Relaxed structures: Sr2ScTaO6

In Sr2ScTaO6, every Sc atom was replaced by Al, Y or Bi. Each began in the structure of Sr2ScTaO6, and the atoms and the lattice relaxed within its symmetry.

Sr2YTaO6 (Amm2), held on the lattice of Sr2ScTaO6, relaxed in PBEsol (VASP):
{"group": "Amm2", "cell": {"a": 8.138, "b": 5.698, "c": 5.7}, "sites": [["O", "4c", 0.2687, 0, 0.5475], ["O", "4d", 0, 0.2185, 0.2198], ["O", "4e", 0.5, 0.2439, 0.2599], ["Sr", "4c", 0.2279, 0, 0.0015], ["Ta", "2b", 0.5, 0, 0.494], ["Y", "2a", 0, 0, 0.5064]]}
